Al5GaSe6 (Cm)

Al5GaSe6 was derived from GaSe (R-3m) by replacing 83.3% of the Ga by Al in an ordered pattern.

Method
r2SCAN+D3(BJ): meta-GGA DFT (our DFT code), gave the structure
HSE06+D3(BJ): hybrid DFT (our DFT code), relaxed for itself
rVV10: plane-wave DFT (our DFT code), relaxed for itself

Computing times, on virtual CPUs of a shared AMD EPYC server
Method | k-points | One run
r2SCAN+D3(BJ) (our DFT code) | 5×5×3 | 88 s on 1 CPU
rVV10 (our DFT code) | 5×5×3 | 76 s on 1 CPU
r2SCAN+D3(BJ) (VASP, second run) | 5×5×3 | not given
HSE06+D3(BJ) (our DFT code) | 3×3×2 | 88 s on 1 CPU
One run is the wall time to compute the 12-atom cell from scratch, at fixed geometry with those k-points, plus any analysis of its bands, orbitals and charges, which differs between methods. Semilocal runs correct the energies, forces and stresses of HSE06+D3(BJ) (our DFT code) for a coarse k-mesh, and a single run's time leaves them out.

HSE06+D3(BJ) (our DFT code): In tests on layered crystals, this functional made a layer's own lattice about 1% too small, and put the layers about 3% too close. The HSE06+D3(BJ) k-mesh is coarse, which can put its gap about 0.05 eV off.

Properties
Band gap (eV): r2SCAN+D3(BJ) gives 1.51, HSE06+D3(BJ) gives 1.65, rVV10 gives 1.15
Formation energy (eV/atom): r2SCAN+D3(BJ) gives −0.793, HSE06+D3(BJ) gives −0.760, rVV10 gives −0.698
Volume per atom (Å³): r2SCAN+D3(BJ) gives 24.92, HSE06+D3(BJ) gives 23.84, rVV10 gives 25.80
Bulk modulus (GPa): r2SCAN+D3(BJ) gives 31, HSE06+D3(BJ) gives 36, rVV10 gives 31
Harmonic-mean hole mass (m_e): r2SCAN+D3(BJ) gives 0.46, HSE06+D3(BJ) gives 0.39, rVV10 gives 0.32

In r2SCAN+D3(BJ) the gap is indirect; the valence edge is mainly Se p; the conduction edge is mainly Al p and Se p.

Stability
At 0 K, rVV10 finds no imaginary vibration at the zone centre. Its r2SCAN+D3(BJ) energy of mixing from GaSe and AlSe in the R-3m structure is −6 meV/atom.

Structure
Monoclinic, Cm (No. 8), with a = 6.507 Å, b = 11.270 Å, c = 8.439 Å, β = 104.9°
Al 4b (0.449, 0.1666, 0.847), 2a (0.946, 0, 0.838), 4b (0.054, 0.3333, 0.161)
Ga 2a (0.048, 0, 0.143)
Se 4b (0.264, 0.1652, 0.295), 2a (0.768, 0, 0.295), 4b (0.235, 0.3327, 0.706), 2a (0.237, 0, 0.706)